Relaxed structures: AlVO4

Hydrostatic pressure was applied to AlVO4. The atoms and the lattice relaxed at each pressure.

AlVO4 (P-421m), at 4 GPa, relaxed in PBEsol (VASP):
{"group": "P-42_1m", "cell": {"a": 4.51, "c": 5.521}, "sites": [["Al", "2a", 0, 0, 0], ["O", "4e", 0.2002, 0.2998, 0.1389], ["O", "4e", 0.2126, 0.2874, 0.6185], ["V", "2c", 0, 0.5, 0.4062]]}

AlVO4 (P-421m), at 8 GPa, relaxed in PBEsol (VASP):
{"group": "P-42_1m", "cell": {"a": 4.493, "c": 5.447}, "sites": [["Al", "2a", 0, 0, 0], ["O", "4e", 0.2004, 0.2996, 0.1396], ["O", "4e", 0.2122, 0.2878, 0.6229], ["V", "2c", 0, 0.5, 0.4077]]}

AlVO4 (P-421m), at 12 GPa, relaxed in PBEsol (VASP):
{"group": "P-42_1m", "cell": {"a": 4.477, "c": 5.381}, "sites": [["Al", "2a", 0, 0, 0], ["O", "4e", 0.2007, 0.2993, 0.1403], ["O", "4e", 0.2121, 0.2879, 0.6268], ["V", "2c", 0, 0.5, 0.409]]}

AlVO4 (P-421m), at 16 GPa, relaxed in PBEsol (VASP):
{"group": "P-42_1m", "cell": {"a": 4.462, "c": 5.322}, "sites": [["Al", "2a", 0, 0, 0], ["O", "4e", 0.2011, 0.2989, 0.141], ["O", "4e", 0.2121, 0.2879, 0.6305], ["V", "2c", 0, 0.5, 0.4103]]}
